LaInSe2 (Amm2)

LaInSe2 was modelled from LaInTe2 (Amm2) by replacing Te by Se.

How was it computed?
PBEsol: plane-wave DFT (VASP), gave the structure
PET-OMAD-S: machine-learned potential, relaxed for itself
r2SCAN: meta-GGA DFT (VASP), relaxed for itself

Computing times, on virtual CPUs of a shared Intel Xeon server
Method | k-points | One run
PBEsol (VASP) | 6×7×7 | 67 s on 1 CPU
r2SCAN (VASP) | 6×7×7 | 3.7 min on 1 CPU
mBEEF (VASP) | 6×7×7 | 3.4 min on 1 CPU
PET-OMAD-S | n/a | under 1 s on 1 CPU
One run is the wall time to compute the 4-atom cell from scratch, at fixed geometry with those k-points, plus any analysis of its bands, orbitals and charges, which differs between methods.

The thermal expansion is from quasi-harmonic theory to first order, for the perfect crystal. Against 85 measured crystals, PBEsol's mean coefficient was typically 8% off in insulators and 12% in metals, mostly too low, and one time in ten a quarter off or more. The phonons were computed in supercells, with k-meshes of their own. The learned potential's expansion is only a rough guide: typically 10% off PBEsol's, and at times a third or more. A review of the runs doubts the mean linear thermal expansion coefficient at 300 K from PBEsol (VASP), as the k-mesh, or the interpolation on it, may be too coarse.

Where are the atoms?
The crystal is orthorhombic (Amm2). Its primitive cell in POSCAR format:
LaInSe2
1.0
4.4122 0 0
0 2.0577 5.6113
0 -2.0577 5.6113
In Se La
1 2 1
Direct
0.5 0.7951 0.7951
0 0.2928 0.2928
0.5 0.5598 0.5598
0 0.007 0.007

What does the calculation predict?
Band gap (eV): PBEsol gives 0.00, r2SCAN gives 0.20
Formation energy (eV/atom): PBEsol gives −1.388, PET-OMAD-S gives −1.336, r2SCAN gives −1.603
Volume per atom (Å³): PBEsol gives 25.47, PET-OMAD-S gives 25.81, r2SCAN gives 26.61
Mean linear thermal expansion coefficient at 300 K (10⁻⁶/K): PBEsol gives 15.7, PET-OMAD-S gives 15.4

It has no band gap in PBEsol.

What is known of its stability?
At 0 K, PBEsol finds no imaginary vibration at the zone centre, though r2SCAN finds a vibration that is very soft or unstable.